Relaxed structures: MgNiSi3

In MgNiSi3, one Ni atom in 10 was replaced by Al, Co or Pt. All runs used one cell of 50 atoms, in which the atoms and the lattice relaxed.

MgNiSi3 (C2/m), relaxed in PBEsol:
{"group": "C2/m", "cell": {"a": 3.743, "b": 21.264, "c": 3.811, "beta": 90.14}, "sites": [["Mg", "4h", 0, 0.1635, 0.5], ["Ni", "4g", 0, 0.3866, 0], ["Si", "4g", 0, 0.0552, 0], ["Si", "4g", 0, 0.2822, 0], ["Si", "4h", 0, 0.4446, 0.5]]}

Al substituting for Ni in MgNiSi3 (C2/m), 1 in 10, relaxed in PBEsol:
50
Lattice="-7.5099 0 3.8072 -3.7582 0 -7.6208 1.8791 -10.7307 3.8104" pbc="T T T"
Si -3.775 -1.064 -5.722
Mg -7.359 -3.577 -3.899
Si -5.635 -1.175 -3.812
Si -9.379 -1.077 -3.832
Si -1.89 -1.077 -3.792
Mg -3.91 -3.577 -3.724
Si -7.449 -6.127 -1.975
Si -3.775 -6.049 -1.978
Si -1.909 -4.665 -1.954
Ni -1.904 -2.425 -1.988
Si -5.627 -9.577 -1.883
Si -1.889 -9.451 -1.902
Ni -7.5 -8.332 -1.94
Ni -3.791 -8.275 -1.898
Si -9.39 -4.902 -1.908
Al -9.39 -2.576 -1.908
Ni -5.726 -2.43 -1.885
Si -3.807 -1.21 -1.879
Si -7.494 -1.064 -1.902
Si -5.661 -4.666 -1.816
Mg -0.105 -3.543 -0.12
Si -7.492 -9.468 -0.002
Si -3.756 -9.531 -0.001
Si -0.019 -9.468 -0.001
Mg -9.369 -7.237 -0.009
Mg -5.597 -7.168 0.009
Mg -1.914 -7.168 -0.012
Mg -3.756 -3.53 -0.001
Si -5.6 -1.2 0.039
Si -1.912 -1.2 -0.042
Mg -7.406 -3.543 0.118
Si -1.85 -4.666 1.813
Si -1.884 -9.577 1.88
Si -5.622 -9.451 1.9
Ni -3.72 -8.275 1.895
Ni -0.011 -8.332 1.937
Ni -7.511 -8.247 1.902
Si -7.511 -6.024 1.902
Ni -1.785 -2.43 1.883
Si -7.511 -1.185 1.902
Si -3.704 -1.21 1.876
Si -0.063 -6.127 1.972
Si -3.736 -6.049 1.975
Si -5.603 -4.665 1.951
Ni -5.607 -2.425 1.986
Si -3.772 -9.57 3.788
Si 0.019 -9.57 3.831
Mg -1.876 -7.324 3.809
Mg -5.652 -7.237 3.814
Si -5.631 -9.553 5.713

Al substituting for Ni in MgNiSi3 (C2/m), 1 in 10, relaxed in r2SCAN:
50
Lattice="-7.5657 0 3.8417 -3.7915 0 -7.7005 1.8958 -10.6427 3.8503" pbc="T T T"
Si -3.835 -1.078 -5.771
Mg -7.419 -3.555 -3.953
Si -5.68 -1.175 -3.854
Si -9.456 -1.082 -3.906
Mg -3.941 -3.555 -3.755
Si -1.905 -1.082 -3.801
Ni -7.562 -8.267 -1.957
Si -7.516 -6.064 -1.989
Si -3.797 -6.002 -1.987
Si -1.919 -4.634 -1.97
Ni -1.911 -2.398 -1.987
Si -5.671 -9.478 -1.905
Si -1.901 -9.379 -1.924
Ni -3.811 -8.227 -1.922
Si -9.463 -4.838 -1.933
Si -5.702 -4.636 -1.851
Al -9.463 -2.508 -1.933
Ni -5.743 -2.402 -1.913
Si -3.823 -1.2 -1.894
Si -7.525 -1.078 -1.936
Mg -0.123 -3.517 -0.123
Si -7.55 -9.386 -0.007
Si -3.785 -9.444 -0.003
Si -0.019 -9.386 0
Mg -9.448 -7.178 -0.009
Mg -5.644 -7.109 0.004
Mg -1.925 -7.109 -0.011
Mg -3.785 -3.516 -0.003
Si -5.632 -1.193 0.028
Si -1.937 -1.193 -0.035
Mg -7.447 -3.517 0.116
Si -1.867 -4.636 1.844
Si -1.898 -9.478 1.898
Si -5.668 -9.379 1.917
Ni -0.007 -8.267 1.95
Ni -7.567 -8.202 1.917
Ni -3.758 -8.227 1.915
Si -7.567 -5.981 1.917
Ni -1.826 -2.402 1.906
Si -7.567 -1.178 1.917
Si -3.746 -1.2 1.887
Si -0.053 -6.064 1.982
Si -3.772 -6.002 1.98
Si -5.65 -4.634 1.963
Ni -5.659 -2.398 1.98
Si -3.798 -9.475 3.832
Mg -5.687 -7.178 3.844
Mg -1.889 -7.247 3.847
Si 0.02 -9.475 3.862
Si -5.672 -9.462 5.768

Co substituting for Ni in MgNiSi3 (C2/m), 1 in 10, relaxed in PBEsol:
50
Lattice="-7.4802 0 3.8123 -3.7391 0 -7.6228 1.8696 -10.6318 3.8114" pbc="T T T"
Si -3.733 -1.193 -5.714
Mg -1.868 -7.159 -3.809
Mg -7.494 -3.474 -3.798
Mg -3.725 -3.474 -3.824
Si -9.351 -1.198 -3.803
Si -5.609 -1.178 -3.811
Si -5.608 -9.451 -1.91
Si -1.87 -9.471 -1.9
Ni -7.482 -8.22 -1.901
Ni -3.733 -8.219 -1.906
Si -7.492 -5.998 -1.901
Si -3.738 -6.001 -1.901
Si -9.35 -4.591 -1.905
Si -5.609 -4.635 -1.903
Si -1.867 -4.631 -1.882
Co -9.35 -2.387 -1.905
Ni -5.597 -2.414 -1.906
Ni -1.871 -2.411 -1.89
Si -7.486 -1.193 -1.908
Si -3.734 -1.167 -1.922
Si -7.479 -9.467 0
Si -3.74 -9.452 0
Si 0 -9.467 0.001
Mg -5.617 -7.161 -0.002
Mg -1.862 -7.161 0.003
Mg -7.502 -3.471 -0.014
Mg -3.74 -3.456 0
Si -9.348 -1.198 -0.007
Si -5.626 -1.172 -0.009
Si -1.854 -1.172 0.01
Si -5.609 -9.471 1.901
Si -1.872 -9.451 1.91
Ni -7.48 -8.228 1.907
Ni -3.747 -8.219 1.907
Ni 0.002 -8.22 1.901
Si -7.48 -6.005 1.907
Si -3.742 -6.001 1.902
Si 0.012 -5.998 1.901
Si -5.613 -4.631 1.883
Si -1.871 -4.635 1.904
Ni -5.609 -2.411 1.891
Ni -1.883 -2.414 1.907
Si -7.48 -1.176 1.907
Si -3.746 -1.167 1.923
Si -3.733 -9.449 3.814
Si -0.008 -9.449 3.81
Mg -5.611 -7.159 3.81
Mg -1.87 -7.143 3.812
Mg -7.458 -3.471 3.827
Si -5.61 -9.46 5.718

Co substituting for Ni in MgNiSi3 (C2/m), 1 in 10, relaxed in r2SCAN:
50
Lattice="-7.5241 0 3.847 -3.7603 0 -7.6907 1.8801 -10.567 3.8453" pbc="T T T"
Si -3.753 -1.19 -5.766
Mg -3.746 -3.455 -3.862
Mg -7.538 -3.455 -3.827
Si -9.403 -1.197 -3.835
Si -5.642 -1.179 -3.845
Si -5.642 -9.388 -1.928
Si -1.881 -9.404 -1.914
Ni -7.526 -8.181 -1.918
Ni -3.756 -8.179 -1.923
Si -7.535 -5.96 -1.92
Si -3.759 -5.963 -1.923
Si -9.404 -4.564 -1.921
Si -5.642 -4.609 -1.922
Si -1.879 -4.604 -1.9
Co -9.404 -2.365 -1.921
Ni -5.633 -2.388 -1.921
Ni -1.884 -2.385 -1.909
Si -7.531 -1.19 -1.923
Si -3.758 -1.168 -1.944
Si -7.52 -9.4 0.001
Si -3.762 -9.386 0.001
Si -0.003 -9.4 0
Mg -9.402 -7.117 0.003
Mg -5.649 -7.113 -0.003
Mg -1.874 -7.113 0.004
Mg -7.548 -3.453 -0.016
Mg -3.762 -3.433 0.001
Si -9.405 -1.197 -0.007
Si -5.664 -1.174 -0.007
Si -1.86 -1.174 0.009
Si -5.642 -9.404 1.915
Si -1.882 -9.388 1.929
Ni -7.524 -8.186 1.924
Ni -3.768 -8.179 1.924
Ni 0.003 -8.181 1.919
Si -7.524 -5.964 1.924
Si -3.764 -5.963 1.925
Si 0.012 -5.96 1.921
Si -5.644 -4.604 1.901
Si -1.882 -4.609 1.923
Ni -5.64 -2.385 1.91
Ni -1.89 -2.388 1.922
Si -7.524 -1.176 1.924
Si -3.765 -1.168 1.945
Si -3.75 -9.384 3.848
Si -0.013 -9.384 3.844
Mg -5.646 -7.117 3.845
Mg -1.882 -7.098 3.846
Mg -7.5 -3.453 3.864
Si -5.644 -9.397 5.77

Pt substituting for Ni in MgNiSi3 (C2/m), 1 in 10, relaxed in PBEsol:
50
Lattice="-7.5154 0 3.835 -3.7481 0 -7.6513 1.8741 -10.6774 3.8256" pbc="T T T"
Si -3.851 -1.125 -5.741
Si -9.39 -1.137 -3.917
Mg -1.879 -7.192 -3.828
Mg -7.487 -3.509 -3.833
Mg -3.772 -3.509 -3.811
Si -5.63 -1.177 -3.822
Si -1.869 -1.137 -3.726
Si -5.622 -9.497 -1.91
Si -1.876 -9.469 -1.904
Ni -7.499 -8.276 -1.907
Ni -3.752 -8.25 -1.912
Si -7.478 -6.065 -1.904
Si -3.756 -6.029 -1.91
Si -9.388 -4.783 -1.904
Si -5.63 -4.654 -1.899
Si -1.88 -4.651 -1.903
Pt -9.388 -2.457 -1.904
Ni -5.585 -2.429 -1.919
Ni -1.87 -2.426 -1.859
Si -3.739 -1.17 -1.928
Si -7.408 -1.125 -1.903
Si -7.507 -9.472 0.012
Si -3.756 -9.486 0.004
Si -0.004 -9.472 -0.004
Mg -5.623 -7.187 0.008
Mg -1.889 -7.187 -0.001
Mg -7.496 -3.511 0.024
Mg -3.756 -3.468 0.004
Mg -0.015 -3.511 -0.017
Si -5.652 -1.173 -0.014
Si -1.859 -1.173 0.022
Si -5.636 -9.469 1.911
Si -1.89 -9.497 1.918
Ni -0.012 -8.276 1.914
Ni -7.513 -8.246 1.921
Ni -3.759 -8.25 1.92
Si -0.034 -6.065 1.911
Si -7.513 -6.022 1.921
Si -3.756 -6.029 1.917
Si -5.632 -4.651 1.91
Si -1.881 -4.654 1.906
Ni -5.642 -2.426 1.867
Ni -1.927 -2.429 1.926
Si -7.513 -1.176 1.921
Si -3.773 -1.17 1.935
Si -3.752 -9.49 3.829
Si -0.012 -9.49 3.83
Mg -5.633 -7.192 3.836
Mg -1.882 -7.201 3.829
Si -5.639 -9.495 5.747

Pt substituting for Ni in MgNiSi3 (C2/m), 1 in 10, relaxed in r2SCAN:
50
Lattice="-7.5694 0 3.8742 -3.7697 0 -7.7189 1.8848 -10.6044 3.8595" pbc="T T T"
Si -3.883 -1.128 -5.79
Si -9.45 -1.142 -3.958
Mg -1.893 -7.144 -3.859
Mg -7.538 -3.49 -3.859
Si -5.667 -1.174 -3.854
Mg -3.795 -3.49 -3.849
Si -1.883 -1.142 -3.749
Si -3.759 -1.168 -1.961
Si -5.66 -9.423 -1.934
Si -1.89 -9.401 -1.917
Ni -7.55 -8.229 -1.921
Ni -3.776 -8.204 -1.926
Si -7.533 -6.02 -1.917
Si -3.779 -5.985 -1.923
Si -9.451 -4.747 -1.917
Si -5.666 -4.626 -1.917
Si -1.888 -4.622 -1.913
Pt -9.451 -2.424 -1.917
Ni -5.614 -2.403 -1.936
Ni -1.879 -2.398 -1.862
Si -7.45 -1.128 -1.917
Si -7.559 -9.402 0.013
Si -3.782 -9.41 0.006
Si -0.004 -9.402 -0.001
Mg -5.663 -7.138 0.007
Mg -1.9 -7.138 0.005
Mg -7.553 -3.491 0.026
Mg -0.011 -3.491 -0.014
Mg -3.782 -3.432 0.006
Si -5.706 -1.171 -0.019
Si -1.858 -1.171 0.031
Si -5.674 -9.401 1.929
Si -1.903 -9.423 1.946
Ni -7.566 -8.209 1.943
Ni -3.787 -8.204 1.938
Ni -0.013 -8.229 1.932
Si -7.566 -5.984 1.943
Si -3.784 -5.985 1.934
Si -0.03 -6.02 1.929
Si -5.675 -4.622 1.925
Si -1.897 -4.626 1.929
Ni -5.684 -2.398 1.874
Ni -1.95 -2.403 1.948
Si -7.566 -1.172 1.943
Si -3.805 -1.168 1.972
Si -3.771 -9.416 3.865
Si -0.023 -9.416 3.866
Mg -5.671 -7.144 3.871
Mg -1.897 -7.139 3.865
Si -5.682 -9.42 5.802
